Tetragonal Hf8Co from first principles

This crystal was built from V8Co (I4/mmm) by replacing V by Hf.

VASP relaxed the cell in r2SCAN, with PBE PAW potentials (Co, Hf_pv), a 500 eV cutoff, Gaussian smearing of 0.1 eV. That geometry also served for RPA@r2SCAN (VASP). A copy was also relaxed with PBEsol (VASP) and the machine-learned potential PET-OMat-S.

Computing times, on virtual CPUs of a shared Intel Xeon server
Method | k-points | One run
r2SCAN (VASP) | 10×10×10 | not given
PBEsol (VASP) | 10×10×10 | not given
RPA@r2SCAN (VASP) | n/a | not given
PET-OMat-S | n/a | under 1 s on 1 CPU
PBEsol+DMFT (w2dynamics) | 12×12×12 | 20 min on 8 CPUs
One run is the wall time to compute the 9-atom cell from scratch, at fixed geometry with those k-points, plus any analysis of its bands, orbitals and charges, which differs between methods. The RPA's time for a cell covers about twenty starts of its program, on the primitive cell and several k-meshes, which count as one run. DMFT's k-points and times are for primitive cells, which can have fewer atoms, and one run covers its bands and all the iterations of its loop.

A machine-learned potential finds that this structure, once disturbed, distorts and gains at least 79 meV per atom. The properties listed below are for a state with no moment on Co. The RPA's numerical error is about 5 meV per atom in a crystal with a clear gap and 15 in one without, or at times three times that, so it doesn't resolve smaller differences. Its formation energies count from magnetic elements whose own energies can be 0.1 to 0.2 eV per atom off. The density of states is a broadened average over interpolated bands, and can be 20% or more from the value at the Fermi level itself.

The crystal is tetragonal, I4/mmm (No. 139), with a = 10.650 Å, c = 3.245 Å. Its sites are Hf 8h (0.3473, 0.3473, 0), 8i (0, 0.3343, 0); Co 2a (0, 0, 0).

Method | Formation energy (eV/atom) | Volume per atom (Å³) | Density of states at E_F (states/eV per atom)
r2SCAN | 0.133 | 20.45 | 1.39
PBEsol | 0.065 | 19.80 | 1.37
RPA@r2SCAN | 0.134 | n/a | n/a
PET-OMat-S | 0.080 | 20.70 | n/a

It has no band gap in r2SCAN, and the states at the Fermi level are mainly Hf d and Hf p. Dynamical mean-field theory (PBEsol+DMFT in w2dynamics; U = 7.3 eV and J = 0.88 eV on Co d) describes the paramagnet at 600 K. Such results depend on U and J. The paramagnet is a Fermi liquid. It has a mass enhancement of 1.1 and no large unscreened d moment.

At 0 K, PET-OMat-S finds it unstable, with imaginary vibration at the zone centre (down to 46i cm⁻¹). In r2SCAN it is unstable against its elements.